Crystal record: CrGaF6 (R-3)

This crystal was modelled from CrAlF6 (R-3) by replacing Al by Ga.

How was it computed?
We optimised the atoms and lattice with plane-wave PBEsol in VASP, keeping the symmetry. We then ran G0W0@HSE06 (VASP) and local-orbital LDA+U (SIESTA; U = 3 eV on Cr 3d) on the result.

Computing times, on virtual CPUs of a shared AMD EPYC server
Method | k-points | One run
PBEsol (VASP) | 6×6×6 | not given
LDA+U (SIESTA) | 6×6×6 | 73 s on 4 CPUs
r2SCAN (GPAW) | 6×6×6 | not given
HSE06 (VASP) | 4×4×4 | not given
RS-DDH (VASP) | 4×4×4 | not given
G0W0@HSE06 (VASP) | 2×2×2 | not given
QSGW (VASP) | 2×2×2 | not given
PBEsol+DMFT (w2dynamics) | 8×8×8 | not given
One run is the wall time to compute the 8-atom cell from scratch, at fixed geometry with those k-points, plus any analysis of its bands, orbitals and charges, which differs between methods. One run of RS-DDH (VASP) leaves out the run for its permittivity. DMFT's k-points and times are for primitive cells, which can have fewer atoms, and one run covers its bands and all the iterations of its loop.

The G0W0@HSE06 gap is rough, as its basis and k-mesh aren't fully converged. Bulk CrGaF6 was computed with parallel spins. At its relaxed geometry under PBEsol, one antiparallel start ends within 15 meV per magnetic atom, so the true order is left open.

Where are the atoms?
Trigonal, R-3 (No. 148, hexagonal axes), with a = 4.956 Å, c = 13.179 Å
F 18f (0.0435, 0.3330, 0.0831)
Ga 3a (0, 0, 0)
Cr 3b (0, 0, 1/2)

What is known of its stability?
At 0 K, PBEsol finds no imaginary vibration at the zone centre.

What does the calculation predict?
Method | Band gap (eV) | Formation energy (eV/atom) | Spin moment per atom (μB) | Volume per atom (Å³)
PBEsol | 1.71 | −2.616 | 0.38 | 11.68
G0W0@HSE06 | 8.02 | n/a | n/a | n/a
LDA+U | 2.70 | n/a | 0.38 | n/a

In PBEsol the valence edge is mainly Cr d; the conduction edge is mainly Cr d. QSGW tends to overestimate gaps. The self-consistent QSGW in the program VASP gives a band gap of 9.92 eV. The machine-learned potential MACE-MPA-0 disagrees on the volume per atom, giving 12.95 Å³. Dynamical mean-field theory (PBEsol+DMFT in w2dynamics; U = 5.7 eV and J = 0.7 eV on Cr d; a static U of 12 eV on F p) describes the paramagnet at 600 K. Such results depend on U and J. The paramagnet is an insulator, but the Monte Carlo doesn't settle the size of its gap. It has unscreened d moments of up to 2.9 μB.